Trigonal NaPCO from first principles

NaPCO was built from AgNCO (R-3) by replacing Ag by Na, then replacing N by P.

We optimised the atoms and lattice with plane-wave r2SCAN in our DFT code, keeping the symmetry. We then ran the hybrid HSE06 (our DFT code) on the result. For comparison we relaxed it with PBEsol (our DFT code).

Computing times, on virtual CPUs of a shared AMD EPYC server
Method | k-points | One run
r2SCAN (our DFT code) | 4×4×4 | 54 s on 1 CPU
PBEsol (our DFT code) | 4×4×4 | 31 s on 1 CPU
HLE17 (VASP) | 4×4×4 | not given
HSE06 (our DFT code) | 3×3×3 | 47 s on 2 CPUs
HISS+SOC (our DFT code) | 3×3×3 | 2.4 min on 8 CPUs
One run is the wall time to compute the 24-atom cell from scratch, at fixed geometry with those k-points, plus any analysis of its bands, orbitals and charges, which differs between methods.

An atom moved by 1.5 Å as the cell relaxed, so its bonds may not be those that it was built with. The formation energy's elemental references include diamond-cubic C and orthorhombic P.

data_NaPCO
_symmetry_space_group_name_H-M 'R-3'
_symmetry_Int_Tables_number 148
_cell_length_a 14.718
_cell_length_b 14.718
_cell_length_c 6.113
_cell_angle_alpha 90
_cell_angle_beta 90
_cell_angle_gamma 120
loop_
_atom_site_label
_atom_site_fract_x
_atom_site_fract_y
_atom_site_fract_z
C1 0.036 0.1356 0.3402
P1 0.1341 0.0983 0.3611
O1 0.2344 0.1746 0.2387
Na1 0.1747 0.2685 0.0455

Na has 3 O at 2.27 to 2.30 Å; P has 3 C at 1.78 to 1.83 and 1 O at 1.53 Å.

Property | Method and value
Band gap (eV) | r2SCAN gives 3.25, HSE06 gives 4.04, PBEsol gives 2.87
Formation energy (eV/atom) | r2SCAN gives −0.899, PBEsol gives −0.798
Volume per atom (Å³) | r2SCAN gives 15.93, PBEsol gives 16.07
Mean static permittivity | r2SCAN gives 6.0, PBEsol gives 6.3
Bulk modulus (GPa) | PBEsol gives 36
Harmonic-mean hole mass (m_e) | r2SCAN gives 1.95, PBEsol gives 1.95

In r2SCAN the gap is indirect; the valence edge is mainly C p.

At 0 K, r2SCAN finds no imaginary vibration at the zone centre.